Relaxed structures: Th2NBiO

In Th2NBiO, one N atom in 5 was replaced by C, P or S. All runs used one cell of 25 atoms, in which the atoms and the lattice relaxed.

C substituting for N in Th2NBiO (I-4m2), 1 in 5, relaxed in r2SCAN (VASP):
{"group": "I-4", "cell": {"a": 9.139, "c": 13.204}, "sites": [["Bi", "2b", 0, 0, 0.5], ["Bi", "8g", 0.0995, 0.7004, 0.0004], ["C", "2d", 0, 0.5, 0.75], ["N", "8g", 0.0999, 0.2012, 0.2487], ["O", "2c", 0, 0.5, 0.25], ["O", "8g", 0.1008, 0.1964, 0.7497], ["Th", "4e", 0, 0, 0.1588], ["Th", "8g", 0.0995, 0.7005, 0.3411], ["Th", "8g", 0.0997, 0.6986, 0.6585]]}

C substituting for N in Th2NBiO (I-4m2), 1 in 5, relaxed in PBEsol (VASP):
{"group": "I-4", "cell": {"a": 9.06, "c": 13.015}, "sites": [["Bi", "2b", 0, 0, 0.5], ["Bi", "8g", 0.0995, 0.6999, 0], ["C", "2d", 0, 0.5, 0.75], ["N", "8g", 0.0998, 0.2011, 0.2487], ["O", "2c", 0, 0.5, 0.25], ["O", "8g", 0.1008, 0.1968, 0.7497], ["Th", "4e", 0, 0, 0.158], ["Th", "8g", 0.0995, 0.7004, 0.342], ["Th", "8g", 0.0998, 0.6991, 0.6577]]}

P substituting for N in Th2NBiO (I-4m2), 1 in 5, relaxed in r2SCAN (VASP):
{"group": "I-4", "cell": {"a": 9.266, "c": 13.147}, "sites": [["Bi", "2b", 0, 0, 0.5], ["Bi", "8g", 0.0966, 0.6986, 0.9994], ["N", "8g", 0.0991, 0.2022, 0.2511], ["O", "2c", 0, 0.5, 0.25], ["O", "8g", 0.1026, 0.1904, 0.749], ["P", "2d", 0, 0.5, 0.75], ["Th", "4e", 0, 0, 0.1596], ["Th", "8g", 0.1035, 0.6988, 0.3403], ["Th", "8g", 0.113, 0.7205, 0.6479]]}

P substituting for N in Th2NBiO (I-4m2), 1 in 5, relaxed in PBEsol (VASP):
{"group": "I-4", "cell": {"a": 9.179, "c": 12.956}, "sites": [["Bi", "2b", 0, 0, 0.5], ["Bi", "8g", 0.0955, 0.3022, 0.0016], ["N", "8g", 0.0984, 0.798, 0.7494], ["O", "2d", 0, 0.5, 0.75], ["O", "8g", 0.1023, 0.8081, 0.2509], ["P", "2c", 0, 0.5, 0.25], ["Th", "4e", 0, 0, 0.1587], ["Th", "8g", 0.1033, 0.3012, 0.6588], ["Th", "8g", 0.1128, 0.2796, 0.3528]]}

S substituting for N in Th2NBiO (I-4m2), 1 in 5, relaxed in r2SCAN (VASP):
{"group": "I-4", "cell": {"a": 9.238, "c": 13.103}, "sites": [["Bi", "2b", 0, 0, 0.5], ["Bi", "8g", 0.0959, 0.6988, 0.9984], ["N", "8g", 0.0986, 0.201, 0.2524], ["O", "2c", 0, 0.5, 0.25], ["O", "8g", 0.1021, 0.195, 0.7496], ["S", "2d", 0, 0.5, 0.75], ["Th", "4e", 0, 0, 0.1597], ["Th", "8g", 0.105, 0.6985, 0.3415], ["Th", "8g", 0.1144, 0.7222, 0.645]]}

S substituting for N in Th2NBiO (I-4m2), 1 in 5, relaxed in PBEsol (VASP):
{"group": "I-4", "cell": {"a": 9.155, "c": 12.916}, "sites": [["Bi", "2b", 0, 0, 0.5], ["Bi", "8g", 0.0955, 0.3018, 0.002], ["N", "8g", 0.0979, 0.7992, 0.7482], ["O", "2d", 0, 0.5, 0.75], ["O", "8g", 0.1016, 0.8036, 0.2504], ["S", "2c", 0, 0.5, 0.25], ["Th", "4e", 0, 0, 0.1587], ["Th", "8g", 0.1047, 0.3014, 0.6578], ["Th", "8g", 0.1137, 0.278, 0.3554]]}
